Relaxed structures: Ag2CdGeS4

In Ag2CdGeS4, one Ag atom in 8 was replaced by Mn, Zn or Pb. All runs used one cell of 32 atoms, in which the atoms and the lattice relaxed.

Mn substituting for Ag in Ag2CdGeS4 (I-42m), 1 in 8, spin-polarized, relaxed in r2SCAN:
{"group": "I-4", "cell": {"a": 7.992, "c": 23.113}, "sites": [["Ag", "2b", 0, 0, 0.5], ["Ag", "2c", 0, 0.5, 0.25], ["Ag", "2d", 0, 0.5, 0.75], ["Ag", "4e", 0, 0, 0.2537], ["Ag", "4f", 0, 0.5, 0.0018], ["Cd", "8g", 0.2458, 0.7502, 0.625], ["Ge", "8g", 0.2442, 0.7494, 0.8757], ["Mn", "2a", 0, 0, 0], ["S", "8g", 0.0203, 0.2394, 0.0638], ["S", "8g", 0.0213, 0.753, 0.8164], ["S", "8g", 0.0248, 0.2515, 0.566], ["S", "8g", 0.0264, 0.7452, 0.3193]]}

Mn substituting for Ag in Ag2CdGeS4 (I-42m), 1 in 8, spin-polarized, relaxed in PBEsol:
{"group": "I-4", "cell": {"a": 7.915, "c": 22.699}, "sites": [["Ag", "2b", 0, 0, 0.5], ["Ag", "2c", 0, 0.5, 0.25], ["Ag", "2d", 0, 0.5, 0.75], ["Ag", "4e", 0, 0, 0.2536], ["Ag", "4f", 0, 0.5, 0.0018], ["Cd", "8g", 0.248, 0.2512, 0.8756], ["Ge", "8g", 0.2459, 0.7502, 0.876], ["Mn", "2a", 0, 0, 0], ["S", "8g", 0.0196, 0.2374, 0.0615], ["S", "8g", 0.0209, 0.7529, 0.8149], ["S", "8g", 0.022, 0.2511, 0.5649], ["S", "8g", 0.0224, 0.7457, 0.3179]]}

Zn substituting for Ag in Ag2CdGeS4 (I-42m), 1 in 8, relaxed in r2SCAN:
{"group": "I-4", "cell": {"a": 8.011, "c": 22.9}, "sites": [["Ag", "2b", 0, 0, 0.5], ["Ag", "2c", 0, 0.5, 0.25], ["Ag", "2d", 0, 0.5, 0.75], ["Ag", "4e", 0, 0, 0.2556], ["Ag", "4f", 0, 0.5, 0.0029], ["Cd", "8g", 0.2466, 0.7505, 0.6241], ["Ge", "8g", 0.241, 0.7498, 0.8764], ["S", "8g", 0.0198, 0.7544, 0.8162], ["S", "8g", 0.0204, 0.2351, 0.0621], ["S", "8g", 0.0251, 0.2526, 0.5655], ["S", "8g", 0.0281, 0.7429, 0.3204], ["Zn", "2a", 0, 0, 0]]}

Zn substituting for Ag in Ag2CdGeS4 (I-42m), 1 in 8, relaxed in PBEsol:
{"group": "I-4", "cell": {"a": 7.955, "c": 22.528}, "sites": [["Ag", "2b", 0, 0, 0.5], ["Ag", "2c", 0, 0.5, 0.25], ["Ag", "2d", 0, 0.5, 0.75], ["Ag", "4e", 0, 0, 0.2551], ["Ag", "4f", 0, 0.5, 0.0021], ["Cd", "8g", 0.2469, 0.7499, 0.6244], ["Ge", "8g", 0.2421, 0.7492, 0.8759], ["S", "8g", 0.0181, 0.7541, 0.8145], ["S", "8g", 0.0185, 0.2377, 0.0615], ["S", "8g", 0.0224, 0.2517, 0.5645], ["S", "8g", 0.0249, 0.7439, 0.3185], ["Zn", "2a", 0, 0, 0]]}

Pb substituting for Ag in Ag2CdGeS4 (I-42m), 1 in 8, relaxed in r2SCAN:
{"group": "I-4", "cell": {"a": 7.992, "c": 23.881}, "sites": [["Ag", "2b", 0, 0, 0.5], ["Ag", "2c", 0, 0.5, 0.25], ["Ag", "2d", 0, 0.5, 0.75], ["Ag", "4e", 0, 0, 0.2458], ["Ag", "4f", 0, 0.5, 0.5036], ["Cd", "8g", 0.2395, 0.7522, 0.6286], ["Ge", "8g", 0.244, 0.7545, 0.3717], ["Pb", "2a", 0, 0, 0], ["S", "8g", 0.0204, 0.273, 0.0743], ["S", "8g", 0.0224, 0.7555, 0.3137], ["S", "8g", 0.0257, 0.747, 0.8174], ["S", "8g", 0.0261, 0.2467, 0.5681]]}

Pb substituting for Ag in Ag2CdGeS4 (I-42m), 1 in 8, relaxed in PBEsol:
{"group": "I-4", "cell": {"a": 7.952, "c": 23.374}, "sites": [["Ag", "2b", 0, 0, 0.5], ["Ag", "2c", 0, 0.5, 0.25], ["Ag", "2d", 0, 0.5, 0.75], ["Ag", "4e", 0, 0, 0.2457], ["Ag", "4f", 0, 0.5, 0.5046], ["Cd", "8g", 0.2403, 0.7522, 0.6287], ["Ge", "8g", 0.2437, 0.7553, 0.3716], ["Pb", "2a", 0, 0, 0], ["S", "8g", 0.0189, 0.2765, 0.0734], ["S", "8g", 0.02, 0.7552, 0.312], ["S", "8g", 0.023, 0.246, 0.5667], ["S", "8g", 0.0233, 0.747, 0.8159]]}
